Relaxed structures: WMo2

The outermost plane of Mo on both faces of a (110) film of WMo2 was replaced by Nb, Ta or Re. The film has 12 atoms in its cell. They relaxed, at the in-plane lattice that an earlier step gave it.

A (110) film of WMo2, about 9 Å thick, relaxed in PBEsol (VASP):
12
Lattice="5.2043 0.0001 0 -1.8896 4.0121 0 0 0 19.6573" pbc="T T F"
Mo 1.415 0.666 6.564
W -0.945 2.006 6.592
Mo 1.9 3.346 6.564
W 0 0 8.713
Mo 2.837 1.336 8.713
Mo 0.477 2.676 8.713
Mo 1.422 0.67 10.944
W -0.945 2.006 10.944
Mo 1.892 3.342 10.944
W 0 0 13.065
Mo 2.845 1.34 13.093
Mo 0.47 2.672 13.093

A (110) film of WMo2, about 9 Å thick, with Nb for the outermost Mo, relaxed in PBEsol (VASP):
12
Lattice="5.2043 0.0001 0 -1.8896 4.0121 0 0 0 19.5206" pbc="T T F"
Nb 1.405 0.662 6.389
Nb 1.909 3.35 6.389
W -0.945 2.006 6.534
W 0 0 8.661
Mo 2.839 1.337 8.65
Mo 0.476 2.675 8.65
Mo 1.421 0.669 10.871
W -0.945 2.006 10.859
Mo 1.894 3.343 10.871
W 0 0 12.987
Nb 2.854 1.344 13.131
Nb 0.46 2.668 13.131

A (110) film of WMo2, about 9 Å thick, with Ta for the outermost Mo, relaxed in PBEsol (VASP):
12
Lattice="5.2043 0.0001 0 -1.8896 4.0121 0 0 0 19.5206" pbc="T T F"
Ta 1.393 0.656 6.395
Ta 1.921 3.356 6.395
W -0.945 2.006 6.514
Mo 2.837 1.336 8.645
Mo 0.477 2.676 8.645
W 0 0 8.667
Mo 1.422 0.67 10.875
W -0.945 2.006 10.853
Mo 1.893 3.342 10.875
W 0 0 13.006
Ta 2.866 1.35 13.125
Ta 0.449 2.662 13.125

A (110) film of WMo2, about 9 Å thick, with Re for the outermost Mo, relaxed in PBEsol (VASP):
12
Lattice="5.2043 0.0001 0 -1.8896 4.0121 0 0 0 19.5206" pbc="T T F"
W -0.945 2.006 6.47
Re 1.423 0.67 6.555
Re 1.892 3.342 6.555
W 0 0 8.625
Mo 2.849 1.342 8.639
Mo 0.466 2.671 8.639
Mo 1.411 0.665 10.881
W -0.945 2.006 10.896
Mo 1.904 3.348 10.881
Re 2.837 1.336 12.965
Re 0.478 2.676 12.965
W 0 0 13.051
